Crystal record: Sn3MoS8 (P-6m2)

This crystal was derived from W3MoS8 (P-6m2; itself made from WS2 by substitution) by replacing W by Sn.

How was it computed?
The geometry is from r2SCAN+D3(BJ) (our DFT code, 500 eV cutoff) under symmetry constraints. Values from PBE+D3(BJ) (our DFT code) follow a separate relaxation.

Computing times, on virtual CPUs of a shared Intel Xeon (Granite Rapids) server
Method | k-points | One run
r2SCAN+D3(BJ) (our DFT code) | 11×11×1 | 2.1 min on 1 CPU
r2SCAN+D3(BJ) (VASP) | 11×11×1 | not given
PBE+D3(BJ) (our DFT code) | 11×11×1 | 73 s on 1 CPU
r2SCAN+D3(BJ)-ATM+SOC (our DFT code) | 11×11×1 | 1.9 min on 8 CPUs
One run is the wall time to compute the 12-atom cell from scratch, at fixed geometry with those k-points, plus any analysis of its bands, orbitals and charges, which differs between methods.

A machine-learned potential finds that this structure, once disturbed, distorts and gains at least 180 meV per atom. The formation energy's elemental references include the S8 molecule.

Where are the atoms?
The crystal is hexagonal (P-6m2). Its primitive cell in POSCAR format:
Sn3MoS8
1.0
3.0081 1.7368 0
-3.0081 1.7368 0
0 0 24.5278
S Mo Sn
8 1 3
Direct
0 0 0.1884
0.3333 0.6667 0.9343
0 0 0.3197
0.3333 0.6667 0.0657
0 0 0.6803
0.3333 0.6667 0.44
0 0 0.8116
0.3333 0.6667 0.56
0 0 0.5
0 0 0
0.3333 0.6667 0.254
0.3333 0.6667 0.746

Sn has 6 S at 2.57 Å; Mo has 6 S at 2.49 Å.

What is known of its stability?
At 0 K, PBE+D3(BJ) finds it unstable, with imaginary vibration at the zone centre (down to 68i cm⁻¹).

What does the calculation predict?
Property | Method and value
Formation energy (eV/atom) | r2SCAN+D3(BJ) gives −0.403, PBE+D3(BJ) gives −0.372
Volume per atom (Å³) | r2SCAN+D3(BJ) gives 21.36, PBE+D3(BJ) gives 20.78
Highest TO phonon at Γ (cm⁻¹) | PBE+D3(BJ) gives 385

It has no band gap in r2SCAN+D3(BJ).